Relaxed structures: Y3Sc4N7

In Y3Sc4N7, one Y atom in 9 (site 3 of 3) was replaced by Al, Sr or Zr. All runs used one cell of 42 atoms, in which the atoms and the lattice relaxed.

Y3Sc4N7 (R3m), relaxed in r2SCAN+D3(BJ):
{"group": "R3m", "cell": {"a": 3.293, "c": 56.458}, "sites": [["N", "3a", 0, 0, 0.0756], ["N", "3a", 0, 0, 0.2109], ["N", "3a", 0, 0, 0.358], ["N", "3a", 0, 0, 0.4992], ["N", "3a", 0, 0, 0.6404], ["N", "3a", 0, 0, 0.7874], ["N", "3a", 0, 0, 0.9285], ["Sc", "3a", 0, 0, 0.1433], ["Sc", "3a", 0, 0, 0.2844], ["Sc", "3a", 0, 0, 0.4316], ["Sc", "3a", 0, 0, 0.855], ["Y", "3a", 0, 0, 0.5697], ["Y", "3a", 0, 0, 0.7169], ["Y", "3a", 0, 0, 0.9991]]}

Al substituting for Y (site 3 of 3) in Y3Sc4N7 (R3m), 1 in 9, relaxed in r2SCAN:
42
Lattice="0 5.6855 0 4.9238 -2.8427 0 -1.6413 -0.9476 -18.7566" pbc="T T T"
Y 1.643 -0.947 -18.739
Y -0.001 1.896 -18.739
Y 3.282 1.894 -18.739
N 3.283 -1.799 -17.28
N 1.725 0.9 -17.28
N -0.083 3.742 -17.28
Al 3.284 0.001 -16.015
Y 0 0 -15.916
Y 1.642 2.843 -15.916
N 1.723 -0.9 -14.583
N 3.282 1.798 -14.585
N -0.084 1.944 -14.585
Sc 3.282 -1.855 -13.299
Sc 1.676 0.928 -13.299
Sc -0.034 3.771 -13.3
N 0 0 -12.014
N 3.282 0 -12.013
N 1.641 2.842 -12.014
Sc 1.633 -0.953 -10.736
Sc 0.009 1.89 -10.736
Sc 3.283 1.905 -10.736
N 3.282 -1.896 -9.449
N 1.64 0.948 -9.449
N 0 3.791 -9.449
Sc 0 0 -8.173
Sc 3.283 0 -8.178
Sc 1.641 2.843 -8.173
N 1.641 -0.948 -6.883
N 0 1.895 -6.883
N 3.282 1.896 -6.883
Y 3.283 -1.895 -5.443
Y 1.641 0.947 -5.443
Y 0 3.79 -5.443
N 0 0 -3.99
N 3.282 0 -3.99
N 1.641 2.843 -3.99
Sc 1.641 -0.948 -2.712
Sc 0 1.896 -2.712
Sc 3.283 1.895 -2.712
N 3.283 -1.895 -1.422
N 1.641 0.948 -1.422
N 0 3.79 -1.419

Al substituting for Y (site 3 of 3) in Y3Sc4N7 (R3m), 1 in 9, relaxed in PBEsol (doubtful: it relaxed to a cell whose proportions differ from the given one's by over 8%):
42
Lattice="-0.0005 5.645 0.0005 4.8884 -2.8229 0.0005 -1.6322 -0.9424 -18.6179" pbc="T T T"
Y 1.625 -0.943 -18.601
Y -0.003 1.88 -18.601
Y 3.255 1.88 -18.601
N 3.257 -1.799 -17.155
N 1.7 0.897 -17.155
N -0.074 3.721 -17.156
Al 3.257 -0.001 -15.864
Y -0.003 -0.002 -15.801
Y 1.626 2.821 -15.8
N 1.708 -0.896 -14.47
N 3.256 1.784 -14.472
N -0.086 1.928 -14.472
Sc 3.257 -1.851 -13.193
Sc 1.655 0.924 -13.193
Sc -0.028 3.747 -13.193
N -0.003 -0.001 -11.925
N 3.256 -0.002 -11.921
N 1.627 2.821 -11.925
Sc 1.623 -0.945 -10.652
Sc 0.005 1.878 -10.652
Sc 3.258 1.888 -10.652
N 3.257 -1.883 -9.381
N 1.627 0.939 -9.381
N -0.002 3.762 -9.381
Sc 0 0 -8.112
Sc 3.258 -0.001 -8.114
Sc 1.629 2.822 -8.111
N 1.628 -0.942 -6.839
N -0.002 1.881 -6.839
N 3.257 1.881 -6.839
Y 3.258 -1.882 -5.402
Y 1.629 0.94 -5.402
Y -0.001 3.763 -5.402
N 0 -0.001 -3.963
N 3.258 0 -3.963
N 1.628 2.822 -3.963
Sc 1.628 -0.942 -2.693
Sc -0.001 1.882 -2.693
Sc 3.259 1.881 -2.693
N 3.259 -1.882 -1.419
N 1.629 0.941 -1.419
N 0 3.763 -1.413

Al substituting for Y (site 3 of 3) in Y3Sc4N7 (R3m), 1 in 9, relaxed in r2SCAN+D3(BJ):
42
Lattice="0 5.6638 0 4.905 -2.8319 0 -1.6352 -0.9441 -18.6862" pbc="T T T"
Y 1.636 -0.943 -18.665
Y -0.001 1.889 -18.665
Y 3.27 1.886 -18.665
N 3.27 -1.797 -17.215
N 1.714 0.898 -17.215
N -0.079 3.73 -17.215
Y 0 0 -15.857
Al 3.271 0 -15.925
Y 1.635 2.832 -15.857
N 1.724 -0.893 -14.531
N 3.27 1.784 -14.532
N -0.09 1.94 -14.532
Sc 3.27 -1.851 -13.247
Sc 1.667 0.926 -13.247
Sc -0.032 3.758 -13.247
N 0 0 -11.973
N 3.27 0 -11.966
N 1.635 2.832 -11.973
Sc 1.628 -0.948 -10.695
Sc 0.007 1.884 -10.695
Sc 3.27 1.896 -10.695
N 3.27 -1.889 -9.417
N 1.634 0.944 -9.417
N 0.001 3.776 -9.417
Sc 0 0 -8.143
Sc 3.27 0 -8.147
Sc 1.635 2.832 -8.143
N 1.635 -0.944 -6.862
N 0 1.888 -6.862
N 3.27 1.888 -6.862
Y 3.27 -1.888 -5.422
Y 1.635 0.944 -5.422
Y 0 3.776 -5.422
N 0 0 -3.977
N 3.27 0 -3.977
N 1.635 2.832 -3.977
Sc 1.634 -0.944 -2.701
Sc 0 1.888 -2.701
Sc 3.27 1.888 -2.701
N 3.27 -1.888 -1.42
N 1.635 0.944 -1.42
N 0 3.776 -1.416

Sr substituting for Y (site 3 of 3) in Y3Sc4N7 (R3m), 1 in 9, relaxed in r2SCAN:
42
Lattice="-0.0005 5.7406 -0.0001 4.9713 -2.8708 -0.0001 -1.6563 -0.9563 -18.9811" pbc="T T T"
N 3.314 -2.004 -17.655
N 1.579 1.002 -17.655
N 0.078 3.872 -17.655
Y 0 0 -16.137
Sr 3.314 0 -16.115
Y 1.657 2.87 -16.137
N 1.571 -1.007 -14.589
N 0.086 1.864 -14.589
N 3.314 2.013 -14.589
Sc 3.314 -1.923 -13.377
Sc 1.649 0.961 -13.377
Sc 0.008 3.832 -13.377
N 3.314 0 -12.06
N 0 0 -12.036
N 1.657 2.87 -12.036
Sc 1.656 -0.957 -10.813
Sc 0.001 1.913 -10.813
Sc 3.314 1.915 -10.813
N 3.315 -1.912 -9.51
N 1.659 0.956 -9.51
N -0.002 3.826 -9.51
Sc 0.001 0 -8.252
Sc 3.315 0 -8.253
Sc 1.657 2.871 -8.252
N 1.657 -0.957 -6.971
N 0.001 1.914 -6.971
N 3.314 1.914 -6.971
Y 3.315 -1.913 -5.524
Y 1.658 0.957 -5.524
Y 0 3.827 -5.522
N 0 0 -4.103
N 3.314 0 -4.103
N 1.657 2.87 -4.103
Sc 1.66 -0.955 -2.796
Sc 0 1.911 -2.796
Sc 3.312 1.915 -2.796
N 3.314 -1.914 -1.551
N 1.657 0.957 -1.551
N 0 3.827 -1.55
Y 0 -0.006 -0.064
Y 3.319 0.003 -0.064
Y 1.652 2.873 -0.064

Sr substituting for Y (site 3 of 3) in Y3Sc4N7 (R3m), 1 in 9, relaxed in PBEsol (doubtful: it relaxed to a cell whose proportions differ from the given one's by over 8%):
42
Lattice="-0.0006 5.6971 -0.0001 4.9335 -2.849 -0.0001 -1.6437 -0.949 -18.8391" pbc="T T T"
N 3.289 -1.988 -17.522
N 1.568 0.994 -17.522
N 0.076 3.842 -17.522
Y 0 0 -16.012
Sr 3.289 0 -15.993
Y 1.645 2.849 -16.012
N 1.561 -0.998 -14.478
N 0.084 1.851 -14.478
N 3.289 1.995 -14.478
Sc 3.289 -1.906 -13.272
Sc 1.639 0.952 -13.272
Sc 0.005 3.801 -13.272
N 3.289 0 -11.971
N 0 0 -11.946
N 1.645 2.849 -11.946
Sc 1.643 -0.951 -10.731
Sc 0.002 1.898 -10.731
Sc 3.289 1.901 -10.731
N 3.29 -1.897 -9.44
N 1.646 0.949 -9.44
N -0.002 3.797 -9.44
Sc 0 0 -8.192
Sc 3.289 0 -8.194
Sc 1.644 2.849 -8.192
N 1.645 -0.95 -6.921
N 0.001 1.899 -6.921
N 3.289 1.899 -6.922
Y 3.29 -1.899 -5.485
Y 1.645 0.95 -5.485
Y 0 3.798 -5.483
N 0 0 -4.07
N 3.289 0 -4.07
N 1.644 2.848 -4.07
Sc 1.648 -0.947 -2.778
Sc 0 1.896 -2.778
Sc 3.286 1.901 -2.778
N 3.289 -1.899 -1.541
N 1.644 0.949 -1.541
N 0 3.798 -1.54
Y 0 -0.007 -0.066
Y 3.295 0.003 -0.066
Y 1.638 2.852 -0.066

Sr substituting for Y (site 3 of 3) in Y3Sc4N7 (R3m), 1 in 9, relaxed in r2SCAN+D3(BJ):
42
Lattice="-0.0005 5.7186 0 4.9522 -2.8598 0 -1.6504 -0.9529 -18.9114" pbc="T T T"
N 3.301 -1.996 -17.588
N 1.573 0.998 -17.588
N 0.077 3.857 -17.588
Y 0 0 -16.076
Sr 3.301 0 -16.054
Y 1.65 2.859 -16.076
N 1.566 -1.002 -14.532
N 0.084 1.857 -14.532
N 3.301 2.003 -14.532
Sc 3.301 -1.914 -13.325
Sc 1.644 0.957 -13.325
Sc 0.006 3.816 -13.326
N 0 0 -11.991
N 3.301 0 -12.015
N 1.65 2.859 -11.991
Sc 1.65 -0.954 -10.773
Sc 0.001 1.906 -10.773
Sc 3.301 1.907 -10.773
N 3.302 -1.905 -9.477
N 1.652 0.952 -9.477
N -0.002 3.812 -9.477
Sc 0 0 -8.223
Sc 3.302 0 -8.224
Sc 1.651 2.859 -8.223
N 1.65 -0.953 -6.949
N 0 1.906 -6.948
N 3.301 1.906 -6.948
Y 3.302 -1.906 -5.505
Y 1.651 0.953 -5.505
Y 0 3.813 -5.503
N 0 0 -4.088
N 3.301 0 -4.088
N 1.65 2.859 -4.088
Sc 1.654 -0.951 -2.787
Sc 0 1.903 -2.787
Sc 3.299 1.908 -2.787
N 3.301 -1.907 -1.547
N 1.65 0.953 -1.547
N 0 3.812 -1.546
Y 0 -0.007 -0.065
Y 3.307 0.003 -0.064
Y 1.645 2.863 -0.065

Zr substituting for Y (site 3 of 3) in Y3Sc4N7 (R3m), 1 in 9, relaxed in r2SCAN:
42
Lattice="0.0008 5.7062 -0.0015 4.9421 -2.8524 -0.0015 -1.6392 -0.9464 -18.8013" pbc="T T T"
N 3.301 -1.817 -17.335
N 1.724 0.914 -17.335
N -0.057 3.771 -17.337
Y 0.007 0.005 -15.966
Zr 3.302 0.005 -15.982
Y 1.655 2.857 -15.967
N 1.723 -0.907 -14.612
N 3.303 1.821 -14.615
N -0.066 1.95 -14.614
Sc 3.302 -1.88 -13.273
Sc 1.67 0.947 -13.273
Sc -0.006 3.8 -13.274
N 0.005 0.002 -12.048
N 3.299 0.003 -12.038
N 1.653 2.857 -12.05
Sc 1.651 -0.949 -10.726
Sc 0.009 1.904 -10.726
Sc 3.301 1.909 -10.728
N 3.298 -1.899 -9.477
N 1.652 0.953 -9.477
N 0.004 3.806 -9.477
Sc 0.004 0.003 -8.179
Sc 3.299 0.003 -8.181
Sc 1.652 2.855 -8.18
N 1.651 -0.949 -6.907
N 0.002 1.905 -6.907
N 3.299 1.903 -6.909
Y 3.297 -1.901 -5.464
Y 1.65 0.953 -5.464
Y 0.003 3.806 -5.465
N 0.003 0 -4.007
N 3.298 0.002 -4.008
N 1.649 2.856 -4.008
Sc 3.296 1.903 -2.75
Sc 1.647 -0.951 -2.749
Sc 0.001 1.902 -2.749
N 3.295 -1.9 -1.438
N 1.649 0.951 -1.438
N 0.003 3.805 -1.436
Y -0.002 -0.001 -0.038
Y 3.294 0 -0.039
Y 1.646 2.852 -0.039

Zr substituting for Y (site 3 of 3) in Y3Sc4N7 (R3m), 1 in 9, relaxed in PBEsol (doubtful: it relaxed to a cell whose proportions differ from the given one's by over 8%):
42
Lattice="0.0006 5.6636 -0.0016 4.9051 -2.8312 -0.0016 -1.626 -0.9388 -18.6611" pbc="T T T"
N 3.277 -1.804 -17.206
N 1.711 0.908 -17.206
N -0.055 3.744 -17.209
Zr 3.278 0.005 -15.861
Y 0.008 0.005 -15.845
Y 1.644 2.836 -15.847
N 1.708 -0.902 -14.498
N 3.279 1.811 -14.501
N -0.062 1.934 -14.5
Sc 3.278 -1.869 -13.174
Sc 1.655 0.942 -13.174
Sc -0.003 3.774 -13.175
N 0.006 0.003 -11.956
N 1.641 2.836 -11.958
N 3.275 0.003 -11.947
Sc 1.64 -0.941 -10.647
Sc 0.008 1.89 -10.647
Sc 3.277 1.894 -10.649
N 3.274 -1.884 -9.407
N 1.64 0.946 -9.407
N 0.005 3.778 -9.407
Sc 0.004 0.003 -8.12
Sc 3.275 0.003 -8.122
Sc 1.64 2.834 -8.122
N 1.639 -0.942 -6.859
N 0.002 1.891 -6.859
N 3.274 1.889 -6.861
Y 3.273 -1.887 -5.425
Y 1.637 0.946 -5.425
Y 0.003 3.777 -5.425
N 0.003 0 -3.977
N 3.273 0.002 -3.978
N 1.637 2.835 -3.978
Sc 1.634 -0.944 -2.728
Sc 0.001 1.888 -2.729
Sc 3.271 1.889 -2.73
N 3.27 -1.886 -1.431
N 1.637 0.943 -1.431
N 0.003 3.777 -1.427
Y -0.002 0 -0.037
Y 3.269 -0.001 -0.038
Y 1.635 2.83 -0.038

Zr substituting for Y (site 3 of 3) in Y3Sc4N7 (R3m), 1 in 9, relaxed in r2SCAN+D3(BJ):
42
Lattice="0.0007 5.6847 -0.0015 4.9234 -2.8418 -0.0015 -1.633 -0.9428 -18.7323" pbc="T T T"
N 3.288 -1.81 -17.271
N 1.717 0.911 -17.271
N -0.057 3.757 -17.273
Y 0.007 0.005 -15.905
Zr 3.29 0.005 -15.921
Y 1.649 2.846 -15.907
N 1.715 -0.905 -14.554
N 3.29 1.816 -14.558
N -0.065 1.941 -14.556
Sc 3.29 -1.875 -13.222
Sc 1.662 0.944 -13.222
Sc -0.005 3.787 -13.224
N 0.005 0.002 -12.002
N 3.286 0.003 -11.992
N 1.646 2.846 -12.004
Sc 1.645 -0.945 -10.687
Sc 0.008 1.897 -10.687
Sc 3.288 1.901 -10.689
N 3.286 -1.892 -9.443
N 1.645 0.949 -9.443
N 0.004 3.792 -9.443
Sc 0.004 0.003 -8.151
Sc 3.286 0.003 -8.153
Sc 1.646 2.844 -8.152
N 1.645 -0.945 -6.884
N 0.002 1.898 -6.885
N 3.286 1.896 -6.886
Y 3.285 -1.894 -5.445
Y 1.643 0.95 -5.445
Y 0.003 3.791 -5.446
N 0.003 0 -3.993
N 3.285 0.002 -3.994
N 1.643 2.845 -3.994
Sc 1.641 -0.948 -2.739
Sc 0.001 1.895 -2.739
Sc 3.283 1.896 -2.741
N 3.282 -1.893 -1.435
N 1.643 0.947 -1.435
N 0.003 3.791 -1.432
Y -0.002 0 -0.038
Y 3.281 0 -0.039
Y 1.641 2.841 -0.039
